Crystal record: EuIn2Ir4Ge4 (I-42m)

The starting structure is Materials Project mp-1095411.

VASP relaxed the atoms and the lattice in PBE+U, with PBE PAW potentials (Ge_d, In_d, Eu, Ir), a 520 eV cutoff, Gaussian smearing of 0.1 eV, U = 6 eV on Eu f and 4×4×3 k-points along the computed cell's own vectors. The spins are collinear and spin–orbit coupling is left out, so no moment has an orbital part. An atom's moment is the part within a sphere round it, so the atoms' moments needn't add up to the cell's. In a test, a search of spin orders like the one below ended with antiparallel spins for three in four known antiferromagnets, and with parallel ones for seven in eight ferromagnets.

Computing times, on virtual CPUs of a shared Intel Xeon server
Method | k-points | Work | Runs | Total CPU time
PBE+U (VASP) | 4×4×3 | 1 cell of 22 atoms, relaxed | 9 | 38 h
A total includes any relaxation, mostly from another method's geometry, and further runs for band edges, spin states, other properties or references, whose cells and meshes can differ.

The PBE+U formation energy is against the pure elements, each relaxed by the same method, and has no fitted corrections. In a test on known compounds, such values lay typically 0.05 eV per atom from measured enthalpies, and over 0.18 in one case of ten. It doesn't show whether the crystal is stable against other compounds.

The crystal is tetragonal (I-42m). Its 22-atom cell in fractional coordinates:
a, b, c = 7.01, 7.01, 8.813 Å; α, β, γ = 90°, 90°, 90°
Ge 0.3171 0.6829 0.8058
Ge 0.1829 0.8171 0.3058
Ge 0.8171 0.8171 0.6942
Ge 0.1829 0.1829 0.6942
Ge 0.8171 0.1829 0.3058
Ge 0.6829 0.3171 0.8058
Ge 0.3171 0.3171 0.1942
Ge 0.6829 0.6829 0.1942
In 0.5 0 0
In 0 0.5 0
In 0 0.5 0.5
In 0.5 0 0.5
Eu 0 0 0
Eu 0.5 0.5 0.5
Ir 0.1575 0.1575 0.3975
Ir 0.8425 0.8425 0.3975
Ir 0.1575 0.8425 0.6025
Ir 0.3425 0.6575 0.1025
Ir 0.6575 0.6575 0.8975
Ir 0.3425 0.3425 0.8975
Ir 0.6575 0.3425 0.1025
Ir 0.8425 0.1575 0.6025

Spin moments in μB, in the same order of atoms:
PBE+U: 0.00 0.00 0.00 0.00 0.00 0.00 0.00 0.00 0.00 0.00 0.00 0.00 6.72 −6.72 0.01 0.01 0.01 −0.01 −0.01 −0.01 −0.01 0.01

Property | Method and value
Net spin moment of the 22-atom cell | PBE+U gives 0.00 μB
Formation energy | PBE+U gives −0.475 eV/atom
Volume | PBE+U gives 19.69 Å³ per atom

In PBE+U the state given has antiparallel spins that cancel, and a gap at the computed k-points. Its spins started with sizes of 7 μB on Eu. The cell was doubled to hold this order. The crystal was first relaxed from a start with parallel spins, and two other patterns of signs were then tried at that geometry. The lower lay 2 meV per atom of Eu below the first state, so it was relaxed in its turn and is the one given. The first had parallel spins, with a net moment of 14.01 μB for this cell. So small a difference leaves the true order open. The relaxation kept the symmetry of the atoms and their starting spins. Any distortions of under 0.02 Å were then averaged out.

The measured lattice constant a is 6.9016 Å (Calta et al., 2015), while PBE+U gives 7.010 Å. The measured lattice constant c is 8.7153 Å (Calta et al., 2015), while PBE+U gives 8.813 Å.